Relaxed structures: BaFBr

In BaFBr, every Br atom was replaced by Cl or I. Each began in the structure of BaFBr, and the atoms and the lattice relaxed within its symmetry.

BaFBr (P4/nmm), relaxed in PW91 (GPAW):
{"group": "P4/nmm", "origin": 2, "cell": {"a": 4.544, "c": 7.595}, "sites": [["Ba", "2c", 0.25, 0.25, 0.8085], ["Br", "2c", 0.25, 0.25, 0.3521], ["F", "2a", 0.25, 0.75, 0]]}

BaFBr (P4/nmm), relaxed in PBE+D3 (SIESTA):
{"group": "P4/nmm", "origin": 2, "cell": {"a": 4.449, "c": 7.579}, "sites": [["Ba", "2c", 0.25, 0.25, 0.8073], ["Br", "2c", 0.25, 0.25, 0.3565], ["F", "2a", 0.25, 0.75, 0]]}

BaFCl (P4/nmm), relaxed in PW91 (GPAW):
{"group": "P4/nmm", "origin": 2, "cell": {"a": 4.432, "c": 7.329}, "sites": [["Ba", "2c", 0.25, 0.25, 0.7951], ["Cl", "2c", 0.25, 0.25, 0.3533], ["F", "2a", 0.25, 0.75, 0]]}

BaFCl (P4/nmm), relaxed in PBE+D3 (SIESTA):
{"group": "P4/nmm", "origin": 2, "cell": {"a": 4.356, "c": 7.289}, "sites": [["Ba", "2c", 0.25, 0.25, 0.7941], ["Cl", "2c", 0.25, 0.25, 0.3555], ["F", "2a", 0.25, 0.75, 0]]}

BaFI (P4/nmm), relaxed in PW91 (GPAW):
{"group": "P4/nmm", "origin": 2, "cell": {"a": 4.658, "c": 8.317}, "sites": [["Ba", "2c", 0.25, 0.25, 0.8319], ["F", "2a", 0.25, 0.75, 0], ["I", "2c", 0.25, 0.25, 0.3469]]}

BaFI (P4/nmm), relaxed in PBE+D3 (SIESTA):
{"group": "P4/nmm", "origin": 2, "cell": {"a": 4.571, "c": 8.19}, "sites": [["Ba", "2c", 0.25, 0.25, 0.8286], ["F", "2a", 0.25, 0.75, 0], ["I", "2c", 0.25, 0.25, 0.3532]]}

BaFI (P4/nmm), held on the lattice of BaFBr, relaxed in PBEsol (VASP):
{"group": "P4/nmm", "origin": 2, "cell": {"a": 4.455, "c": 7.381}, "sites": [["Ba", "2c", 0.25, 0.25, 0.8221], ["F", "2a", 0.25, 0.75, 0], ["I", "2c", 0.25, 0.25, 0.3553]]}

BaFI (P4/nmm), held on the lattice of BaFBr, relaxed in PW91 (GPAW):
{"group": "P4/nmm", "origin": 2, "cell": {"a": 4.545, "c": 7.593}, "sites": [["Ba", "2c", 0.25, 0.25, 0.8221], ["F", "2a", 0.25, 0.75, 0], ["I", "2c", 0.25, 0.25, 0.3553]]}

BaFI (P4/nmm), held on the lattice of BaFBr, relaxed in r2SCAN (VASP):
{"group": "P4/nmm", "origin": 2, "cell": {"a": 4.521, "c": 7.465}, "sites": [["Ba", "2c", 0.25, 0.25, 0.8237], ["F", "2a", 0.25, 0.75, 0], ["I", "2c", 0.25, 0.25, 0.3523]]}

BaFI (P4/nmm), held on the lattice of BaFBr, relaxed in PBE+D3 (SIESTA):
{"group": "P4/nmm", "origin": 2, "cell": {"a": 4.449, "c": 7.576}, "sites": [["Ba", "2c", 0.25, 0.25, 0.821], ["F", "2a", 0.25, 0.75, 0], ["I", "2c", 0.25, 0.25, 0.3583]]}
